Relaxed structures: S

The crystal structure of S was changed from R-3 to Pnnm or P3221. The composition was held, and the atoms and the lattice relaxed within each structure's symmetry.

S (R-3), relaxed in r2SCAN+D3(BJ) (VASP):
{"group": "R-3", "cell": {"a": 10.719, "c": 4.18}, "sites": [["S", "18f", 0.0425, 0.8515, 0.1054]]}

S (Pnnm), relaxed in LDA (CP2K):
{"group": "Pnnm", "cell": {"a": 4.359, "b": 8.889, "c": 14.226}, "sites": [["S", "4e", 0, 0, 0.232], ["S", "4g", 0.2454, 0.2112, 0.5], ["S", "8h", 0.0111, 0.3275, 0.1168], ["S", "8h", 0.245, 0.6349, 0.3558]]}

S (P3221), relaxed in rev-vdW-DF2 (Quantum ESPRESSO):
{"group": "P3_221", "cell": {"a": 7.425, "c": 4.401}, "sites": [["S", "3b", 0, 0.8833, "5/6"], ["S", "6c", 0.2308, 0.542, 0.0696]]}
